Computed properties of OsOTe (R3)

This crystal was built from OsOS (R3; itself made from OsO2 by substitution) by replacing S by Te.

How was it computed?
The geometry is from PBEsol (VASP, 520 eV cutoff) under symmetry constraints. Single-point runs followed with the hybrid PBE0@PBE (GPAW). Values from the machine-learned potential MACE-MPA-0 follow a separate relaxation.

Computing times, on virtual CPUs of a shared server
Method | k-points | One run
PBEsol (VASP) | 5×5×5 | not given
r2SCAN (GPAW) | 5×5×5 | 8.6 min on 8 CPUs
PBE0@PBE (GPAW) | 3×3×3 | 3.7 min on 4 CPUs
MACE-MPA-0 | n/a | under 1 s on 1 CPU
One run is the wall time to compute the 12-atom cell from scratch, at fixed geometry with those k-points, plus any analysis of its bands, orbitals and charges, which differs between methods.

The PBE0@PBE k-mesh misses a band edge, which was reached by a step of 0.16 eV along the PBEsol bands. Spin-orbit coupling is left out of the properties listed below, though the crystal holds Os and Te.

Where are the atoms?
The crystal is trigonal (R3). Its primitive cell in POSCAR format:
OsOTe
1.0
4.0194 2.3206 3.2949
-4.0194 2.3206 3.2949
0 -4.6412 3.2949
O Te Os
4 4 4
Direct
0.8827 0.8827 0.8827
0.6115 0.8863 0.413
0.8863 0.413 0.6115
0.413 0.6115 0.8863
0.3904 0.1068 0.611
0.1068 0.611 0.3904
0.611 0.3904 0.1068
0.0979 0.0979 0.0979
0.5176 0.5176 0.5176
0.0035 0.5112 0.9681
0.5112 0.9681 0.0035
0.9681 0.0035 0.5112

What is known of its stability?
At 0 K, MACE-MPA-0 finds no imaginary vibration at the zone centre.

What does the calculation predict?
Property | PBEsol | PBE0@PBE | MACE-MPA-0
Band gap (eV) | 1.12 | 2.89 | n/a
Formation energy (eV/atom) | −0.121 | n/a | 0.035
Volume per atom (Å³) | 15.37 | n/a | 15.78
Bulk modulus (GPa) | n/a | n/a | 170

In PBEsol the gap is indirect; the valence edge is mainly Os d; the conduction edge is mainly Os d. In Quantum ESPRESSO, PBEsol gives a formation energy of −0.051 eV/atom.